Relaxed structures: KMnP

The amount of Rb in strained KMnP was varied, by putting it in place of one K atom in cells of 24 and 12 atoms. In each cell the atoms and the lattice normal to the strained plane relaxed.

KMnP (P4/nmm), under -1.5% of biaxial strain in the (001) plane, spin-polarized, not the ground state, relaxed in PBE (VASP):
{"group": "P4/nmm", "origin": 2, "cell": {"a": 3.737, "c": 10.784}, "sites": [["K", "2c", 0.25, 0.25, 0.2967], ["Mn", "2a", 0.25, 0.75, 0], ["P", "2c", 0.25, 0.25, 0.879]]}

Rb substituting for K in KMnP (P4/nmm), under -1.5% of biaxial strain in the (001) plane, 12.5% Rb, spin-polarized, not the ground state, relaxed in PBE (VASP):
{"group": "I4mm", "cell": {"a": 7.475, "c": 21.828}, "sites": [["K", "2a", 0, 0, 0.8966], ["K", "4b", 0, 0.5, 0.3951], ["K", "8c", 0.2493, 0.2493, 0.1033], ["Mn", "8d", 0, 0.2494, 0.7495], ["Mn", "8d", 0, 0.25, 0.2498], ["P", "2a", 0, 0, 0.1901], ["P", "2a", 0, 0, 0.6894], ["P", "4b", 0, 0.5, 0.1901], ["P", "8c", 0.2498, 0.2498, 0.8094], ["Rb", "2a", 0, 0, 0.4058]]}

Rb substituting for K in KMnP (P4/nmm), under -1.5% of biaxial strain in the (001) plane, 25% Rb, spin-polarized, not the ground state, relaxed in PBE (VASP):
12
Lattice="3.7374 -3.7374 0 3.7374 3.7374 0 -3.7374 0 11.0176" pbc="T T T"
P 1.869 0 1.287
P 5.606 0 1.287
K 3.737 -1.869 3.137
Rb 3.737 1.869 3.409
K -1.869 0 7.81
K 1.869 0 7.81
P 0 -1.869 9.7
P 0 1.869 9.697
Mn 1.87 -1.869 11.001
Mn 0 0.002 11.001
Mn 3.737 -0.002 11.001
Mn 1.867 1.869 11.001
